Computed properties of CaPtO3 (P6322)

This crystal was modelled from CaPdO3 (P6322) by replacing Pd by Pt.

HSE06: hybrid DFT (our DFT code), gave the structure
r2SCAN: meta-GGA DFT (our DFT code), relaxed for itself
RPA@r2SCAN: random-phase approximation (VASP), at the HSE06 geometry

Computing times, on virtual CPUs of a shared AMD EPYC server
Method | k-points | One run
HSE06 (our DFT code) | 5×5×5 | 77 s on 2 CPUs
HSE06 (VASP) | 3×3×3 | not given
r2SCAN (our DFT code) | 5×5×5 | 29 s on 1 CPU
LAK (VASP) | 5×5×5 | not given
DD-RSH-CAM (our DFT code) | 3×3×3 | 64 s on 1 CPU
RPA@r2SCAN (VASP) | n/a | not given
HSE06+BSE (VASP) | 6×6×5 | not given
One run is the wall time to compute the 10-atom cell from scratch, at fixed geometry with those k-points, plus any analysis of its bands, orbitals and charges, which differs between methods. One run of DD-RSH-CAM (our DFT code) leaves out the run for its permittivity. Semilocal runs correct the energies, forces and stresses of HSE06 (VASP) for a coarse k-mesh, and a single run's time leaves them out. The time of a method with +BSE in its name includes its semilocal bands and screening, but not the run whose gap it borrows. The RPA's time for a cell covers about twenty starts of its program, on the primitive cell and several k-meshes, which count as one run.

Spin-orbit coupling is left out of the properties listed below, though the crystal holds Pt. The RPA's numerical error is about 5 meV per atom in a crystal with a clear gap and 15 in one without, or at times three times that, so it doesn't resolve smaller differences.

data_CaPtO3
_symmetry_space_group_name_H-M 'P6322'
_symmetry_Int_Tables_number 182
_cell_length_a 5.396
_cell_length_b 5.396
_cell_length_c 5.459
_cell_angle_alpha 90
_cell_angle_beta 90
_cell_angle_gamma 120
loop_
_atom_site_label
_atom_site_fract_x
_atom_site_fract_y
_atom_site_fract_z
O1 0 0.2747 0
Ca1 0.6667 0.3333 0.25
Pt1 0 0 0.25

Ca has 6 O at 2.40 Å; Pt has 6 O at 2.01 Å.

At 0 K, PBEsol in our DFT code finds no imaginary vibration at the zone centre.

Band gap (eV): HSE06 gives 3.85, r2SCAN gives 2.40
Formation energy (eV/atom): HSE06 gives −1.576, r2SCAN gives −1.712, RPA@r2SCAN gives −1.655
Volume per atom (Å³): HSE06 gives 13.76, r2SCAN gives 13.75

In HSE06 the gap is indirect. The hybrid DD-RSH-CAM in our DFT code disagrees on the band gap, giving 5.47 eV. Excitons were added by the Bethe-Salpeter equation (HSE06+BSE, in VASP), on r2SCAN bands moved rigidly to the gap of HSE06. In tests, such excitons' binding energies lay 10 to 90% above those of published calculations. The ions are held still. In a polar crystal their screening weakens the real binding, at times severalfold if it is well under 1 eV. HSE06's gap is often 1 to 3 eV too narrow in a wide-gap crystal, and about 1 eV in a thin film, which puts the excitons too low by as much, and an index up to 15% too high. In HSE06+BSE, the lowest direct exciton's binding energy is 1.87 eV and the lowest bright exciton's energy is 3.50 eV. The binding energy counts from the smallest direct gap, and that exciton is dark or weak.

A sample of this composition has been made, with a cell that fits Cmcm (quoted by Bremholm et al., 2010).